Relaxed structures: TiBrI2

In TiBrI2, one Ti atom in 8 was replaced by Sn, Hf or Pb. All runs used one cell of 32 atoms, in which the atoms and the lattice relaxed.

TiBrI2 (Amm2), relaxed in r2SCAN+D3(BJ) (VASP):
{"group": "Amm2", "cell": {"a": 6.274, "b": 12.036, "c": 7.111}, "sites": [["Br", "4e", 0.5, 0.1519, 0.8469], ["I", "2a", 0, 0, 0.6838], ["I", "2b", 0.5, 0, 0.3291], ["I", "4d", 0, 0.1617, 0.1473], ["Ti", "4c", 0.2787, 0, 0.9986]]}

TiBrI2 (Amm2), relaxed in rev-vdW-DF2 (VASP):
{"group": "Amm2", "cell": {"a": 6.234, "b": 11.948, "c": 7.065}, "sites": [["Br", "4e", 0.5, 0.1526, 0.8452], ["I", "2a", 0, 0, 0.6796], ["I", "2b", 0.5, 0, 0.3314], ["I", "4d", 0, 0.1645, 0.1495], ["Ti", "4c", 0.2736, 0, 0.9992]]}

Sn substituting for Ti in TiBrI2 (Amm2), 1 in 8, relaxed in r2SCAN+D3(BJ) (VASP):
32
Lattice="-6.5859 0 7.1635 -6.4647 0 -7.0556 0 -11.9875 0" pbc="T T T"
I -6.388 -7.9 -4.584
I -6.388 -4.087 -4.584
I -7.2 0 -4.616
Ti -4.538 -5.994 -3.567
Ti -8.24 -5.994 -3.517
Br -3.135 -7.806 -2.499
Br -3.135 -4.181 -2.499
Br -9.639 -7.817 -2.448
Br -9.639 -4.17 -2.448
I -3.489 0 -2.332
I -9.783 0 -2.006
I -6.38 -5.994 -1.332
I -6.563 -10.02 -1.095
I -6.563 -1.968 -1.095
Ti -5.007 0 0.018
Ti -2.067 0 0.033
Ti -7.965 0 0.204
Sn -11.506 0 0.443
Br -3.516 -10.132 0.967
Br -3.516 -1.856 0.967
I -3.194 -5.994 1.21
Br -9.361 -10.143 1.275
I -9.713 -5.994 1.264
Br -9.361 -1.845 1.275
I -6.371 0 2.414
I -6.45 -7.893 2.544
I -6.45 -4.094 2.544
Ti -8.307 -5.994 3.596
Ti -4.592 -5.994 3.563
I -6.432 -5.994 5.776
I -6.96 -10.032 6.147
I -6.96 -1.955 6.147

Sn substituting for Ti in TiBrI2 (Amm2), 1 in 8, relaxed in rev-vdW-DF2 (VASP):
32
Lattice="-6.5717 0 7.1076 -6.4503 0 -7.0002 0 -11.8962 0" pbc="T T T"
I -6.389 -7.863 -4.561
I -6.389 -4.033 -4.561
I -7.163 0 -4.555
Ti -8.222 -5.948 -3.491
Ti -4.558 -5.948 -3.545
Br -3.145 -7.759 -2.467
Br -3.145 -4.137 -2.467
Br -9.63 -7.773 -2.414
Br -9.63 -4.124 -2.414
I -3.477 0 -2.334
I -9.734 0 -2.027
I -6.38 -5.948 -1.299
I -6.531 -9.924 -1.094
I -6.531 -1.972 -1.094
Ti -4.982 0 0.027
Ti -2.049 0 0.027
Ti -7.934 0 0.201
Sn -11.466 0 0.442
Br -3.494 -10.032 0.977
Br -3.494 -1.864 0.977
I -9.704 -5.948 1.236
I -3.2 -5.948 1.184
Br -9.326 -10.032 1.279
Br -9.326 -1.864 1.279
I -6.347 0 2.422
I -6.448 -7.853 2.516
I -6.448 -4.043 2.516
Ti -4.608 -5.948 3.537
Ti -8.29 -5.948 3.569
I -6.433 -5.948 5.754
I -6.941 -9.931 6.069
I -6.941 -1.966 6.069

Hf substituting for Ti in TiBrI2 (Amm2), 1 in 8, relaxed in r2SCAN+D3(BJ) (VASP):
32
Lattice="-6.296 0 7.1477 -6.2824 0 -7.1356 0 -12.0849 0" pbc="T T T"
I -6.328 0 -4.83
I -6.284 -7.987 -4.617
I -6.284 -4.097 -4.617
Ti -8.039 -6.042 -3.559
Ti -4.526 -6.042 -3.563
Br -9.426 -7.871 -2.479
Br -3.138 -7.871 -2.487
Br -9.426 -4.214 -2.479
Br -3.138 -4.214 -2.487
I -9.4 0 -2.358
I -3.161 0 -2.331
I -6.281 -6.042 -1.324
I -6.267 -10.112 -1.04
I -6.267 -1.973 -1.04
Hf -10.88 0 0.028
Ti -7.961 0 0.018
Ti -4.573 0 0.022
Ti -1.771 0 0.013
Br -3.154 -10.266 1.106
Br -9.397 -10.231 1.12
Br -9.397 -1.854 1.12
Br -3.154 -1.819 1.106
I -9.436 -6.042 1.231
I -3.143 -6.042 1.224
I -6.272 0 2.284
I -6.288 -7.986 2.521
I -6.288 -4.099 2.521
Ti -8.047 -6.042 3.58
Ti -4.53 -6.042 3.576
I -6.287 -6.042 5.816
I -6.357 -10.089 6.081
I -6.357 -1.996 6.081

Hf substituting for Ti in TiBrI2 (Amm2), 1 in 8, relaxed in rev-vdW-DF2 (VASP) (doubtful: this method may have relaxed the cell to another structure than the given one):
32
Lattice="-6.2446 0 7.0991 -6.2284 0 -7.0846 0 -11.9908 0" pbc="T T T"
I -6.271 0 -4.731
I -6.235 -7.96 -4.604
I -6.235 -4.031 -4.604
Ti -7.959 -5.995 -3.539
Ti -4.514 -5.995 -3.545
Br -3.114 -7.824 -2.458
Br -3.114 -4.166 -2.458
Br -9.349 -7.826 -2.444
Br -9.349 -4.164 -2.444
I -9.308 0 -2.326
I -3.143 0 -2.308
I -6.231 -5.995 -1.285
I -6.214 -9.975 -1.057
I -6.214 -2.016 -1.057
Hf -10.891 0 0.032
Ti -7.738 0 0.022
Ti -4.647 0 0.036
Ti -1.658 0 0.022
Br -9.305 -10.164 1.097
Br -3.134 -10.19 1.105
Br -9.305 -1.827 1.097
Br -3.134 -1.801 1.105
I -9.361 -5.995 1.199
I -3.119 -5.995 1.19
I -6.227 0 2.341
I -6.236 -7.957 2.483
I -6.236 -4.033 2.483
Ti -7.958 -5.995 3.55
Ti -4.511 -5.995 3.545
I -6.236 -5.995 5.804
I -6.311 -9.958 6.012
I -6.311 -2.033 6.012

Pb substituting for Ti in TiBrI2 (Amm2), 1 in 8, relaxed in r2SCAN+D3(BJ) (VASP) (doubtful: two programs disagree under rev-vdW-DF2):
32
Lattice="-6.6289 0 7.2076 -6.4633 0 -7.06 0 -11.9935 0" pbc="T T T"
I -6.387 -7.902 -4.586
I -6.387 -4.092 -4.586
I -7.273 0 -4.581
Ti -4.526 -5.997 -3.58
Ti -8.246 -5.997 -3.513
Br -3.122 -7.806 -2.513
Br -3.122 -4.188 -2.513
Br -9.643 -7.818 -2.438
Br -9.643 -4.175 -2.438
I -3.533 0 -2.335
I -9.809 0 -1.955
I -6.372 -5.997 -1.338
I -6.599 -10.024 -1.07
I -6.599 -1.969 -1.07
Ti -5.033 0 0.028
Ti -2.09 0 0.015
Ti -8.002 0 0.227
Pb -11.559 0 0.576
Br -3.541 -10.138 0.961
Br -3.541 -1.855 0.961
I -3.208 -5.997 1.225
Br -9.352 -10.129 1.347
I -9.743 -5.997 1.296
Br -9.352 -1.865 1.347
I -6.376 0 2.429
I -6.466 -7.893 2.571
I -6.466 -4.1 2.571
Ti -8.33 -5.997 3.625
Ti -4.606 -5.997 3.581
I -6.447 -5.997 5.799
I -7.052 -10.026 6.179
I -7.052 -1.967 6.179

Pb substituting for Ti in TiBrI2 (Amm2), 1 in 8, relaxed in rev-vdW-DF2 (VASP) (doubtful: two programs disagree under rev-vdW-DF2):
32
Lattice="-6.6155 0 7.1437 -6.456 0 -7.0027 0 -11.8963 0" pbc="T T T"
I -6.385 -7.86 -4.563
I -6.385 -4.037 -4.563
I -7.259 0 -4.518
Ti -4.54 -5.948 -3.556
Ti -8.23 -5.948 -3.487
Br -3.128 -7.757 -2.481
Br -3.128 -4.14 -2.481
Br -9.634 -7.773 -2.408
Br -9.634 -4.124 -2.408
I -3.525 0 -2.337
I -9.786 0 -1.973
I -6.371 -5.948 -1.306
I -6.578 -9.925 -1.077
I -6.578 -1.971 -1.077
Ti -5.02 0 0.034
Ti -2.081 0 0.013
Ti -7.981 0 0.222
Pb -11.533 0 0.571
Br -3.531 -10.031 0.967
Br -3.531 -1.865 0.967
I -3.206 -5.948 1.193
Br -9.33 -10.014 1.342
I -9.729 -5.948 1.26
Br -9.33 -1.882 1.342
I -6.364 0 2.436
I -6.459 -7.848 2.537
I -6.459 -4.048 2.537
Ti -4.611 -5.948 3.55
Ti -8.312 -5.948 3.59
I -6.442 -5.948 5.769
I -7.032 -9.925 6.102
I -7.032 -1.972 6.102
